Relaxed structures: Ba4Au2BiP

Shear strain was applied to Ba4Au2BiP between [001] and [010]. The strain is the decrease of the right angle between them, in hundredths of a radian. Indices refer to the conventional cell of the ordered crystal (Pmmm). On the cubic axes of the simpler crystal in which P and Bi aren't told apart, [001] is of the type <100> and [010] is of the type <110>. Only the atoms relaxed in the strained cells.

Ba4Au2BiP (Pmmm), +1.12% shear strain between [001] and [010], relaxed in HSE06 (VASP):
{"group": "P2/m", "cell": {"a": 5.731, "b": 5.724, "c": 8.15, "beta": 90.64}, "sites": [["Au", "1a", 0, 0, 0], ["Au", "1h", 0.5, 0.5, 0.5], ["Ba", "2m", 0.4992, 0, 0.7369], ["Ba", "2n", 0.0012, 0.5, 0.2631], ["Bi", "1e", 0.5, 0.5, 0], ["P", "1c", 0, 0, 0.5]]}

Ba4Au2BiP (Pmmm), +1.12% shear strain between [001] and [010], relaxed in PBEsol (VASP):
{"group": "P2/m", "cell": {"a": 5.614, "b": 5.606, "c": 7.996, "beta": 90.64}, "sites": [["Au", "1a", 0, 0, 0], ["Au", "1h", 0.5, 0.5, 0.5], ["Ba", "2m", 0.4999, 0, 0.2645], ["Ba", "2n", 0.0011, 0.5, 0.2647], ["Bi", "1e", 0.5, 0.5, 0], ["P", "1c", 0, 0, 0.5]]}

Ba4Au2BiP (Pmmm), +1.12% shear strain between [001] and [010], relaxed in r2SCAN (VASP):
{"group": "P2/m", "cell": {"a": 5.723, "b": 5.72, "c": 8.137, "beta": 90.64}, "sites": [["Au", "1a", 0, 0, 0], ["Au", "1h", 0.5, 0.5, 0.5], ["Ba", "2m", 0.4996, 0, 0.7368], ["Ba", "2n", 0.0012, 0.5, 0.2633], ["Bi", "1e", 0.5, 0.5, 0], ["P", "1c", 0, 0, 0.5]]}

Ba4Au2BiP (Pmmm), +2.25% shear strain between [001] and [010], relaxed in HSE06 (VASP):
{"group": "P2/m", "cell": {"a": 5.731, "b": 5.724, "c": 8.15, "beta": 91.29}, "sites": [["Au", "1a", 0, 0, 0], ["Au", "1h", 0.5, 0.5, 0.5], ["Ba", "2m", 0.4981, 0, 0.7369], ["Ba", "2n", 0.0024, 0.5, 0.2631], ["Bi", "1e", 0.5, 0.5, 0], ["P", "1c", 0, 0, 0.5]]}

Ba4Au2BiP (Pmmm), +2.25% shear strain between [001] and [010], relaxed in PBEsol (VASP):
{"group": "P2/m", "cell": {"a": 5.615, "b": 5.606, "c": 7.996, "beta": 91.29}, "sites": [["Au", "1a", 0, 0, 0], ["Au", "1h", 0.5, 0.5, 0.5], ["Ba", "2m", 0.4997, 0, 0.2645], ["Ba", "2n", 0.0023, 0.5, 0.2647], ["Bi", "1e", 0.5, 0.5, 0], ["P", "1c", 0, 0, 0.5]]}

Ba4Au2BiP (Pmmm), +2.25% shear strain between [001] and [010], relaxed in r2SCAN (VASP):
{"group": "P2/m", "cell": {"a": 5.724, "b": 5.72, "c": 8.137, "beta": 91.29}, "sites": [["Au", "1a", 0, 0, 0], ["Au", "1h", 0.5, 0.5, 0.5], ["Ba", "2m", 0.4992, 0, 0.7368], ["Ba", "2n", 0.0023, 0.5, 0.2633], ["Bi", "1e", 0.5, 0.5, 0], ["P", "1c", 0, 0, 0.5]]}

Ba4Au2BiP (Pmmm), +3.38% shear strain between [001] and [010], relaxed in HSE06 (VASP):
{"group": "P2/m", "cell": {"a": 5.731, "b": 5.724, "c": 8.151, "beta": 91.94}, "sites": [["Au", "1a", 0, 0, 0], ["Au", "1h", 0.5, 0.5, 0.5], ["Ba", "2m", 0.4973, 0, 0.7369], ["Ba", "2n", 0.0035, 0.5, 0.2631], ["Bi", "1e", 0.5, 0.5, 0], ["P", "1c", 0, 0, 0.5]]}

Ba4Au2BiP (Pmmm), +3.38% shear strain between [001] and [010], relaxed in PBEsol (VASP):
{"group": "P2/m", "cell": {"a": 5.615, "b": 5.606, "c": 7.997, "beta": 91.94}, "sites": [["Au", "1a", 0, 0, 0], ["Au", "1h", 0.5, 0.5, 0.5], ["Ba", "2m", 0.4997, 0, 0.2645], ["Ba", "2n", 0.0034, 0.5, 0.2647], ["Bi", "1e", 0.5, 0.5, 0], ["P", "1c", 0, 0, 0.5]]}

Ba4Au2BiP (Pmmm), +3.38% shear strain between [001] and [010], relaxed in r2SCAN (VASP):
{"group": "P2/m", "cell": {"a": 5.724, "b": 5.72, "c": 8.138, "beta": 91.94}, "sites": [["Au", "1a", 0, 0, 0], ["Au", "1h", 0.5, 0.5, 0.5], ["Ba", "2m", 0.4989, 0, 0.7369], ["Ba", "2n", 0.0035, 0.5, 0.2633], ["Bi", "1e", 0.5, 0.5, 0], ["P", "1c", 0, 0, 0.5]]}
